Computed properties of Ga3InSb4 (Cm)

Ga3InSb4 was built from Ga3AlN4 (Cm; itself made from GaN by substitution) by replacing Al by In, then replacing N by Sb.

The geometry is from PBE (420 eV cutoff) under symmetry constraints. Values from the machine-learned potential MACE-MPA-0 follow a separate relaxation.

Computing times, on virtual CPUs of a shared Intel Xeon (Granite Rapids) server
Method | k-points | One run
PBE | 9×6×9 | 3.4 min on 4 CPUs
r2SCAN+D3(BJ) | 9×6×9 | 3.6 min on 2 CPUs
MACE-MPA-0 | n/a | under 1 s on 1 CPU
One run is the wall time to compute the 8-atom cell from scratch, at fixed geometry with those k-points, plus any analysis of its bands, orbitals and charges, which differs between methods.

The crystal is monoclinic (Cm). Its primitive cell in POSCAR format:
Ga3InSb4
1.0
0 4.4528 0
-3.6334 0 6.8141
8.3055 -2.2264 0.0358
Sb In Ga
4 1 3
Direct
0.9302 0.2745 0.8603
0.1864 0.8506 0.3728
0.4379 0.7604 0.8758
0.6944 0.3634 0.3887
0.501 0.1696 0.0021
0.7465 0.0799 0.4929
0.2536 0.5874 0.5073
0 0.6642 0.0001

In has 4 Sb at 2.81 to 2.84 Å; Ga has 4 Sb at 2.67 to 2.74 Å.

At 0 K, MACE-MPA-0 finds no imaginary vibration in a supercell of 16 atoms.

Property | Method and value
Formation energy (eV/atom) | PBE gives −0.128, MACE-MPA-0 gives −0.146
Volume per atom (Å³) | PBE gives 31.57, MACE-MPA-0 gives 31.28
Bulk modulus (GPa) | MACE-MPA-0 gives 47

It has no band gap in PBE.